Relaxed structures: Ba3Zn3P2TeO14

In Ba3Zn3P2TeO14, one P atom in 4 was replaced by Ge, As or Bi. All runs used one cell of 46 atoms, in which the atoms and the lattice relaxed.

Ba3Zn3P2TeO14 (P321), relaxed in PBE (VASP):
{"group": "P321", "cell": {"a": 8.625, "c": 5.352}, "sites": [["Ba", "3e", 0, 0.4353, 0], ["O", "2d", "1/3", "2/3", 0.2476], ["O", "6g", 0.098, 0.2163, 0.2072], ["O", "6g", 0.1861, 0.7025, 0.6462], ["P", "2d", "1/3", "2/3", 0.5358], ["Te", "1a", 0, 0, 0], ["Zn", "3f", 0, 0.7645, 0.5]]}

Ge substituting for P in Ba3Zn3P2TeO14 (P321), 1 in 4, relaxed in PBE (VASP):
{"group": "P3", "cell": {"a": 8.657, "c": 10.736}, "sites": [["Ba", "3d", 0.0022, 0.5634, 0.4981], ["Ba", "3d", 0.0029, 0.5647, 0.0008], ["Ge", "1b", "1/3", "2/3", 0.2365], ["O", "1b", "1/3", "2/3", 0.3997], ["O", "1b", "1/3", "2/3", 0.877], ["O", "1c", "2/3", "1/3", 0.1259], ["O", "1c", "2/3", "1/3", 0.6236], ["O", "3d", 0.1019, 0.8868, 0.397], ["O", "3d", 0.1028, 0.8875, 0.8963], ["O", "3d", 0.1696, 0.4636, 0.166], ["O", "3d", 0.1854, 0.4841, 0.6791], ["O", "3d", 0.2125, 0.122, 0.104], ["O", "3d", 0.2151, 0.1182, 0.6039], ["O", "3d", 0.4802, 0.1951, 0.3249], ["O", "3d", 0.4835, 0.1876, 0.8222], ["P", "1b", "1/3", "2/3", 0.7335], ["P", "1c", "2/3", "1/3", 0.2696], ["P", "1c", "2/3", "1/3", 0.767], ["Te", "1a", 0, 0, 0.5001], ["Te", "1a", 0, 0, 0.9993], ["Zn", "3d", 0.2376, 0.0007, 0.2477], ["Zn", "3d", 0.2392, 0.0016, 0.7491]]}

As substituting for P in Ba3Zn3P2TeO14 (P321), 1 in 4, relaxed in PBE (VASP):
{"group": "P3", "cell": {"a": 8.668, "c": 10.731}, "sites": [["As", "1b", "1/3", "2/3", 0.2335], ["Ba", "3d", 0.4336, 0.4315, 0.9962], ["Ba", "3d", 0.4346, 0.4324, 0.5022], ["O", "1b", "1/3", "2/3", 0.3929], ["O", "1b", "1/3", "2/3", 0.877], ["O", "1c", "2/3", "1/3", 0.1263], ["O", "1c", "2/3", "1/3", 0.6232], ["O", "3d", 0.0962, 0.8817, 0.3953], ["O", "3d", 0.0994, 0.8842, 0.8959], ["O", "3d", 0.1692, 0.4694, 0.1698], ["O", "3d", 0.1849, 0.4849, 0.6786], ["O", "3d", 0.2147, 0.1216, 0.1032], ["O", "3d", 0.2154, 0.1163, 0.603], ["O", "3d", 0.4831, 0.1897, 0.3257], ["O", "3d", 0.4834, 0.1884, 0.8217], ["P", "1b", "1/3", "2/3", 0.7332], ["P", "1c", "2/3", "1/3", 0.27], ["P", "1c", "2/3", "1/3", 0.767], ["Te", "1a", 0, 0, 0.4995], ["Te", "1a", 0, 0, 0.9999], ["Zn", "3d", 0.0003, 0.2357, 0.7496], ["Zn", "3d", 0.2362, 0.0083, 0.2512]]}

Bi substituting for P in Ba3Zn3P2TeO14 (P321), 1 in 4, relaxed in PBE (VASP):
{"group": "P3", "cell": {"a": 8.731, "c": 10.794}, "sites": [["Ba", "3d", 0.4319, 0.4264, 0.9888], ["Ba", "3d", 0.4343, 0.4279, 0.5062], ["Bi", "1b", "1/3", "2/3", 0.2393], ["O", "1b", "1/3", "2/3", 0.4255], ["O", "1b", "1/3", "2/3", 0.8812], ["O", "1c", "2/3", "1/3", 0.1303], ["O", "1c", "2/3", "1/3", 0.6223], ["O", "3d", 0.0948, 0.8823, 0.3919], ["O", "3d", 0.1024, 0.8891, 0.8946], ["O", "3d", 0.1365, 0.4481, 0.1594], ["O", "3d", 0.179, 0.4891, 0.685], ["O", "3d", 0.2114, 0.1287, 0.1022], ["O", "3d", 0.2139, 0.1125, 0.6008], ["O", "3d", 0.4821, 0.1967, 0.3297], ["O", "3d", 0.4824, 0.1941, 0.819], ["P", "1b", "1/3", "2/3", 0.7379], ["P", "1c", "2/3", "1/3", 0.2731], ["P", "1c", "2/3", "1/3", 0.7651], ["Te", "1a", 0, 0, 0.4967], ["Te", "1a", 0, 0, 0.999], ["Zn", "3d", 0.2352, 0.0001, 0.7483], ["Zn", "3d", 0.2385, 0.0208, 0.2507]]}
